Relaxed structures: Pd3Si

The amount of Ag in Pd3Si was varied, by putting it in place of one Pd atom (14-fold site) in cells of 32 and 16 atoms. In each cell the atoms and the lattice relaxed.

Pd3Si (I-4), relaxed in PBEsol:
{"group": "I-4", "cell": {"a": 9.739, "c": 4.739}, "sites": [["Pd", "8g", 0.0284, 0.6357, 0.0221], ["Pd", "8g", 0.0796, 0.1105, 0.2456], ["Pd", "8g", 0.176, 0.2211, 0.7484], ["Si", "8g", 0.0409, 0.714, 0.5183]]}

Pd3Si (I-4), relaxed in HSE06:
{"group": "I-4", "cell": {"a": 9.796, "c": 4.751}, "sites": [["Pd", "8g", 0.027, 0.1353, 0.7696], ["Pd", "8g", 0.0808, 0.6103, 0.998], ["Pd", "8g", 0.1768, 0.7211, 0.496], ["Si", "8g", 0.0391, 0.2152, 0.265]]}

Pd3Si (I-4), relaxed in HISS:
{"group": "I-4", "cell": {"a": 9.778, "c": 4.737}, "sites": [["Pd", "8g", 0.0265, 0.1352, 0.7682], ["Pd", "8g", 0.0813, 0.6102, 0.9987], ["Pd", "8g", 0.1773, 0.7207, 0.4955], ["Si", "8g", 0.0383, 0.2156, 0.264]]}

Ag substituting for Pd (14-fold site) in Pd3Si (I-4), 4.17% Ag, relaxed in r2SCAN:
32
Lattice="-4.8739 4.9655 2.3785 4.8609 4.9336 2.4165 -0.0373 -0.0076 -9.5746" pbc="T T T"
Pd -0.328 1.315 -8.499
Pd 1.627 2.746 -7.159
Pd -1.134 4.165 -7.214
Si -0.518 2.173 -6.086
Si -2.827 5.371 -5.997
Si 2.727 4.51 -5.883
Pd -2.237 3.261 -4.781
Pd 0.712 3.852 -4.765
Pd -0.856 6.041 -4.775
Pd 2.1 6.645 -4.756
Pd -0.281 1.356 -3.743
Pd 0.211 8.543 -3.715
Pd 3.593 4.649 -3.508
Ag -3.491 5.29 -3.467
Pd 1.69 2.767 -2.374
Pd -1.102 4.152 -2.381
Pd 1.083 5.693 -2.392
Pd -1.743 7.141 -2.343
Si -0.431 2.118 -1.282
Si 0.373 7.695 -1.288
Si 2.796 4.53 -1.117
Si -2.75 5.366 -1.014
Pd -2.182 3.207 0.011
Pd 0.769 3.829 0.019
Pd 2.153 6.65 0.014
Pd -0.752 6.041 0.056
Pd 0.287 8.581 1.058
Pd 3.526 4.636 1.317
Pd -3.583 5.261 1.275
Pd 1.072 5.739 2.409
Pd -1.7 7.167 2.393
Si 0.394 7.772 3.514

Ag substituting for Pd (14-fold site) in Pd3Si (I-4), 4.17% Ag, relaxed in PBEsol:
32
Lattice="-4.8468 4.915 2.3678 4.8384 4.8895 2.4029 -0.0343 -0.0068 -9.5276" pbc="T T T"
Pd -0.327 1.309 -8.456
Pd -1.124 4.129 -7.185
Pd 1.631 2.721 -7.131
Si -0.504 2.142 -6.064
Si -2.814 5.32 -5.947
Si 2.723 4.468 -5.847
Pd -2.212 3.22 -4.757
Pd 0.712 3.815 -4.737
Pd -0.839 5.985 -4.743
Pd 2.089 6.594 -4.738
Pd -0.28 1.346 -3.719
Pd 0.221 8.46 -3.692
Pd 3.571 4.61 -3.483
Ag -3.475 5.231 -3.446
Pd 1.691 2.743 -2.368
Pd -1.092 4.118 -2.38
Pd 1.082 5.639 -2.391
Pd -1.736 7.072 -2.341
Si -0.424 2.092 -1.285
Si 0.375 7.633 -1.289
Si 2.788 4.488 -1.102
Si -2.744 5.316 -1.01
Pd -2.162 3.169 0.008
Pd 0.765 3.794 0.023
Pd 2.139 6.596 0.013
Pd -0.746 5.983 0.056
Pd 0.29 8.493 1.057
Pd 3.509 4.597 1.315
Pd -3.557 5.205 1.279
Pd 1.069 5.679 2.385
Pd -1.696 7.093 2.378
Si 0.394 7.704 3.488

Ag substituting for Pd (14-fold site) in Pd3Si (I-4), 4.17% Ag, relaxed in HSE06:
32
Lattice="-4.8358 5.0036 2.379 4.8072 4.9559 2.4175 -0.0374 -0.0102 -9.5723" pbc="T T T"
Pd -0.298 1.315 -8.502
Pd -1.121 4.169 -7.204
Pd 1.622 2.776 -7.133
Si -0.512 2.192 -6.075
Si -2.796 5.371 -6.019
Si 2.686 4.561 -5.891
Pd -2.231 3.271 -4.778
Pd 0.705 3.875 -4.759
Pd -0.865 6.073 -4.775
Pd 2.077 6.695 -4.75
Pd -0.255 1.359 -3.749
Pd 0.169 8.591 -3.722
Pd 3.545 4.67 -3.529
Ag -3.464 5.323 -3.492
Pd 1.687 2.795 -2.351
Pd -1.098 4.162 -2.369
Pd 1.059 5.743 -2.378
Pd -1.757 7.17 -2.319
Si -0.419 2.136 -1.275
Si 0.341 7.73 -1.277
Si 2.752 4.58 -1.122
Si -2.719 5.372 -1.021
Pd -2.17 3.219 0.015
Pd 0.756 3.852 0.023
Pd 2.128 6.698 0.017
Pd -0.762 6.079 0.066
Pd 0.248 8.636 1.054
Pd 3.483 4.662 1.293
Pd -3.55 5.301 1.251
Pd 1.053 5.792 2.421
Pd -1.716 7.204 2.418
Si 0.367 7.816 3.521

Ag substituting for Pd (14-fold site) in Pd3Si (I-4), 4.17% Ag, relaxed in HISS:
32
Lattice="-4.8151 5.0132 2.3751 4.7772 4.9567 2.4127 -0.0364 -0.0112 -9.5526" pbc="T T T"
Pd -0.284 1.312 -8.484
Pd -1.114 4.165 -7.186
Pd 1.618 2.784 -7.108
Si -0.507 2.2 -6.057
Si -2.78 5.362 -6.019
Si 2.665 4.578 -5.886
Pd -2.223 3.273 -4.767
Pd -0.87 6.074 -4.766
Pd 0.705 3.882 -4.748
Pd 2.063 6.705 -4.738
Pd -0.243 1.36 -3.743
Pd 0.149 8.598 -3.716
Pd 3.521 4.67 -3.535
Ag -3.452 5.327 -3.497
Pd -1.095 4.162 -2.358
Pd 1.047 5.757 -2.367
Pd 1.682 2.804 -2.337
Pd -1.762 7.168 -2.306
Si -0.413 2.143 -1.268
Si 0.323 7.731 -1.268
Si 2.729 4.596 -1.125
Si -2.704 5.366 -1.021
Pd -2.161 3.22 0.018
Pd 0.752 3.859 0.024
Pd 2.112 6.709 0.018
Pd -0.768 6.085 0.07
Pd 0.229 8.646 1.055
Pd -3.536 5.309 1.236
Pd 3.46 4.665 1.276
Pd 1.041 5.806 2.422
Pd -1.722 7.206 2.423
Si 0.352 7.821 3.519

Ag substituting for Pd (14-fold site) in Pd3Si (I-4), 8.33% Ag, relaxed in r2SCAN:
16
Lattice="-0.0353 -0.0042 -4.835 4.8537 -4.9898 -2.3857 -4.7949 -4.927 2.3771" pbc="T T T"
Si 2.778 -5.406 -5.955
Pd 0.76 -6.074 -4.821
Pd 2.127 -3.282 -4.809
Pd -0.255 -8.569 -3.806
Pd 0.266 -1.337 -3.792
Pd 3.592 -5.279 -3.535
Pd 1.681 -7.157 -2.398
Pd -1.075 -5.736 -2.435
Pd 1.123 -4.21 -2.414
Pd -1.688 -2.738 -2.396
Si -0.459 -7.738 -1.324
Si 0.399 -2.214 -1.303
Si -2.714 -4.517 -1.124
Pd -2.163 -6.651 0.009
Pd -0.755 -3.863 0.045
Ag -3.427 -4.596 1.309

Ag substituting for Pd (14-fold site) in Pd3Si (I-4), 8.33% Ag, relaxed in PBEsol:
16
Lattice="-0.0331 -0.003 -4.8014 4.8344 -4.9346 -2.37 -4.7859 -4.8834 2.3639" pbc="T T T"
Si 2.768 -5.349 -5.904
Pd 0.751 -6.012 -4.782
Pd 2.11 -3.236 -4.778
Pd -0.267 -8.478 -3.767
Pd 0.269 -1.326 -3.753
Pd 3.572 -5.219 -3.501
Pd 1.68 -7.084 -2.388
Pd -1.075 -5.675 -2.426
Pd 1.113 -4.17 -2.409
Pd -1.692 -2.715 -2.387
Si -0.455 -7.672 -1.321
Si 0.395 -2.179 -1.303
Si -2.718 -4.473 -1.106
Pd -2.15 -6.596 0.009
Pd -0.753 -3.824 0.047
Ag -3.427 -4.561 1.309

Ag substituting for Pd (14-fold site) in Pd3Si (I-4), 8.33% Ag, relaxed in HSE06:
16
Lattice="-0.0318 -0.0128 -4.8538 4.7596 -5.0928 -2.4066 -4.6747 -4.9938 2.3803" pbc="T T T"
Si 2.715 -5.456 -6.002
Pd 0.762 -6.18 -4.832
Pd 2.109 -3.334 -4.829
Pd -0.161 -8.737 -3.859
Pd 0.217 -1.369 -3.834
Pd 3.51 -5.392 -3.606
Pd -1.018 -5.879 -2.451
Pd 1.689 -7.247 -2.373
Pd 1.095 -4.241 -2.416
Pd -1.68 -2.813 -2.362
Si -0.413 -7.868 -1.323
Si 0.373 -2.255 -1.294
Si -2.611 -4.665 -1.172
Pd -2.107 -6.772 0.005
Pd -0.734 -3.927 0.055
Ag -3.322 -4.66 1.252

Ag substituting for Pd (14-fold site) in Pd3Si (I-4), 8.33% Ag, relaxed in HISS:
16
Lattice="-0.0278 -0.0171 -4.8473 4.7112 -5.142 -2.4115 -4.6135 -5.025 2.3762" pbc="T T T"
Si 2.681 -5.464 -6.011
Pd 0.768 -6.226 -4.823
Pd 2.102 -3.354 -4.826
Pd -0.106 -8.816 -3.864
Pd 0.184 -1.384 -3.832
Pd 3.468 -5.447 -3.638
Pd -0.98 -5.949 -2.454
Pd 1.075 -4.251 -2.411
Pd 1.705 -7.287 -2.349
Pd -1.684 -2.858 -2.335
Si -0.38 -7.926 -1.316
Si 0.353 -2.273 -1.285
Si -2.553 -4.751 -1.194
Pd -2.077 -6.831 0
Pd -0.722 -3.962 0.057
Ag -3.274 -4.695 1.22
